Computed properties of VTi2S2Se4 (C2/m)

VTi2S2Se4 was built from VSn2S2Se4 (C2/m; itself made from SnSe2 by substitution) by replacing Sn by Ti.

Structure relaxed by PBE+D3(BJ) in the program VASP.

Computing times, on virtual CPUs of a shared server
Method | k-points | One run
PBE+D3(BJ) (VASP) | 8×6×8 | 3.4 min on 12 CPUs
One run is the wall time to compute the 9-atom cell from scratch, at fixed geometry with those k-points, plus any analysis of its bands, orbitals and charges, which differs between methods.

The formation energy's elemental references include the S8 molecule. The density of states is a broadened average over interpolated bands, and can be 20% or more from the value at the Fermi level itself. The spins were started parallel, and another order may lie lower.

Property | PBE+D3(BJ)
Formation energy (eV/atom) | −1.054
Spin moment per atom (μB) | 0.12
Volume per atom (Å³) | 19.04
Density of states at E_F (states/eV per atom) | 0.51

It has no band gap in PBE+D3(BJ), and the states at the Fermi level are mainly V d and Ti d.

The crystal is monoclinic (C2/m). Its primitive cell in JSON:
{"lattice_angstrom": [[0.0, 3.3662, 0.0], [0.0144, 0.0, 5.7834], [8.802, -1.6831, 0.0304]], "species": ["S", "S", "V", "Se", "Se", "Se", "Se", "Ti", "Ti"], "fractional": [[0.5531, 0.7575, 0.1061], [0.4469, 0.2425, 0.8939], [0.0, 0.0, 0.0], [0.1071, 0.2814, 0.2141], [0.8929, 0.7186, 0.7859], [0.7781, 0.2673, 0.5561], [0.2219, 0.7327, 0.4439], [0.6609, 0.9998, 0.3217], [0.3391, 0.0002, 0.6783]]}